Relaxed structures: FeCo2Ge

Biaxial strain was applied to FeCo2Ge in the (001) plane. Positive strain is tensile. Indices refer to the conventional cell of the ordered crystal (P4/mmm). The atoms and the rest of the lattice relaxed, so that the only stress is the imposed one.

FeCo2Ge (P4/mmm), -1.6% biaxial strain in the (001) plane, spin-polarized, relaxed in PBEsol (VASP):
{"group": "P4/mmm", "cell": {"a": 3.867, "c": 3.005}, "sites": [["Co", "2e", 0, 0.5, 0.5], ["Fe", "1a", 0, 0, 0], ["Ge", "1c", 0.5, 0.5, 0]]}

FeCo2Ge (P4/mmm), -0.8% biaxial strain in the (001) plane, spin-polarized, relaxed in PBEsol (VASP):
{"group": "P4/mmm", "cell": {"a": 3.899, "c": 2.966}, "sites": [["Co", "2e", 0, 0.5, 0.5], ["Fe", "1a", 0, 0, 0], ["Ge", "1c", 0.5, 0.5, 0]]}

FeCo2Ge (P4/mmm), +0.8% biaxial strain in the (001) plane, spin-polarized, relaxed in PBEsol (VASP):
{"group": "P4/mmm", "cell": {"a": 3.962, "c": 2.895}, "sites": [["Co", "2e", 0, 0.5, 0.5], ["Fe", "1a", 0, 0, 0], ["Ge", "1c", 0.5, 0.5, 0]]}

FeCo2Ge (P4/mmm), +1.6% biaxial strain in the (001) plane, spin-polarized, relaxed in PBEsol (VASP):
{"group": "P4/mmm", "cell": {"a": 3.993, "c": 2.867}, "sites": [["Co", "2e", 0, 0.5, 0.5], ["Fe", "1a", 0, 0, 0], ["Ge", "1c", 0.5, 0.5, 0]]}

FeCo2Ge (P4/mmm), +1.6% biaxial strain in the (001) plane, other dimensions held, spin-polarized, relaxed in PBEsol (VASP):
{"group": "P4/mmm", "cell": {"a": 3.993, "c": 2.928}, "sites": [["Co", "2e", 0, 0.5, 0.5], ["Fe", "1a", 0, 0, 0], ["Ge", "1c", 0.5, 0.5, 0]]}
